Relaxed structures: TiNbSi4

In TiNbSi4, every Nb atom was replaced by V or W. Each began in the structure of TiNbSi4, and the atoms and the lattice relaxed within its symmetry.

TiVSi4 (Amm2), held on the lattice of TiNbSi4, relaxed in PBE (VASP):
{"group": "Amm2", "cell": {"a": 3.595, "b": 3.552, "c": 13.796}, "sites": [["Si", "2a", 0, 0, 0.2523], ["Si", "2a", 0, 0, 0.556], ["Si", "2b", 0.5, 0, 0.4384], ["Si", "2b", 0.5, 0, 0.7535], ["Ti", "2b", 0.5, 0, 0.1067], ["V", "2a", 0, 0, 0.8932]]}
